Relaxed structures: GeSi4

The amount of As in GeSi4 was varied, by putting it in place of one Si atom (site 4 of 5) in cells of 20 and 10 atoms. In each cell the atoms and the lattice relaxed.

GeSi4 (I-4m2), relaxed in r2SCAN:
{"group": "I-4m2", "cell": {"a": 3.881, "c": 27.372}, "sites": [["Ge", "4e", 0, 0, 0.1003], ["Si", "2b", 0, 0, 0.5], ["Si", "2d", 0, 0.5, 0.75], ["Si", "4e", 0, 0, 0.2994], ["Si", "4f", 0, 0.5, 0.1514], ["Si", "4f", 0, 0.5, 0.5492]]}

GeSi4 (I-4m2), relaxed in PBEsol:
{"group": "I-4m2", "cell": {"a": 3.876, "c": 27.311}, "sites": [["Ge", "4e", 0, 0, 0.1003], ["Si", "2b", 0, 0, 0.5], ["Si", "2d", 0, 0.5, 0.75], ["Si", "4e", 0, 0, 0.2994], ["Si", "4f", 0, 0.5, 0.1515], ["Si", "4f", 0, 0.5, 0.5491]]}

As substituting for Si (site 4 of 5) in GeSi4 (I-4m2), 6.25% As, relaxed in r2SCAN:
20
Lattice="-3.8841 3.88 0 -3.8933 -3.8893 0 1.9467 1.9446 13.7094" pbc="T T T"
Si -3.891 -1.947 1.327
As -3.886 1.938 1.338
Ge -3.889 -0.077 2.807
Ge 0.001 0.072 2.807
Si -5.833 -0.007 4.187
Si -1.944 -0.002 4.186
Si -5.829 1.936 5.518
Si -1.944 1.94 5.518
Si -3.886 1.938 6.867
Si 0.002 1.942 6.86
Si -3.887 -0.008 8.21
Si -0.002 0.003 8.21
Si -1.944 -0.002 9.543
Si -1.94 3.882 9.539
Ge -1.946 -1.944 10.941
Ge -1.943 1.94 10.941
Si -3.886 1.938 12.341
Si 0.002 1.942 12.341
Si -3.841 -0.004 13.66
Si -0.048 0 13.66

As substituting for Si (site 4 of 5) in GeSi4 (I-4m2), 6.25% As, relaxed in PBEsol:
20
Lattice="-3.8779 3.875 0 -3.887 -3.8841 0 1.9435 1.942 13.6828" pbc="T T T"
Si -3.885 -1.944 1.321
As -3.88 1.935 1.338
Ge -3.883 -0.078 2.804
Ge 0.001 0.073 2.804
Si -5.824 -0.007 4.184
Si -1.941 -0.002 4.183
Si -1.942 -1.941 5.51
Si -1.94 1.937 5.51
Si 0.002 1.94 6.848
Si -3.88 1.935 6.855
Si -3.881 -0.007 8.192
Si -0.001 0.003 8.192
Si -1.941 -0.002 9.519
Si -1.937 3.877 9.519
Ge -1.943 -1.94 10.917
Ge -1.94 1.936 10.917
Si -3.88 1.935 12.316
Si 0.002 1.94 12.316
Si -3.838 -0.004 13.632
Si -0.044 0 13.632

As substituting for Si (site 4 of 5) in GeSi4 (I-4m2), 6.25% As, relaxed in HSE06:
20
Lattice="-3.8784 3.8789 0 -3.8796 -3.8801 0 1.9398 1.9401 13.7413" pbc="T T T"
Si -3.879 -1.94 1.326
As -3.879 1.939 1.343
Ge -3.879 -0.081 2.814
Ge 0 0.08 2.814
Si -5.818 -0.001 4.196
Si -1.939 0 4.197
Si -5.817 1.938 5.529
Si -1.94 1.94 5.529
Si -3.879 1.939 6.882
Si 0 1.94 6.874
Si -3.878 -0.003 8.227
Si -0.001 0.003 8.227
Si -1.939 0 9.567
Si -1.939 3.879 9.564
Ge -1.939 -1.938 10.97
Ge -1.94 1.937 10.97
Si -3.879 1.939 12.375
Si 0 1.94 12.373
Si -3.827 -0.001 13.688
Si -0.052 0.001 13.688

As substituting for Si (site 4 of 5) in GeSi4 (I-4m2), 12.5% As, relaxed in r2SCAN:
10
Lattice="0 -3.8904 0 -3.9302 0 0 1.9651 -1.9452 -13.6758" pbc="T T T"
As -1.965 -3.89 -12.373
Ge -1.965 -1.945 -10.833
Si 0 -1.945 -9.494
Si 0 -3.89 -8.167
Si -1.965 -3.89 -6.828
Si -1.965 -1.945 -5.482
Si 0 -1.945 -4.166
Ge 0 -3.89 -2.76
Si -1.965 -3.89 -1.368
Si -1.965 -1.945 -0.071

As substituting for Si (site 4 of 5) in GeSi4 (I-4m2), 12.5% As, relaxed in PBEsol:
10
Lattice="0 -3.8976 0 -3.9157 0 0 1.9579 -1.9488 -13.6256" pbc="T T T"
As -1.958 -3.898 -12.317
Ge -1.958 -1.949 -10.789
Si 0 -1.949 -9.449
Si 0 -3.898 -8.133
Si -1.958 -3.898 -6.801
Si -1.958 -1.949 -5.467
Si 0 -1.949 -4.153
Ge 0 -3.898 -2.756
Si -1.958 -3.898 -1.367
Si -1.958 -1.949 -0.083
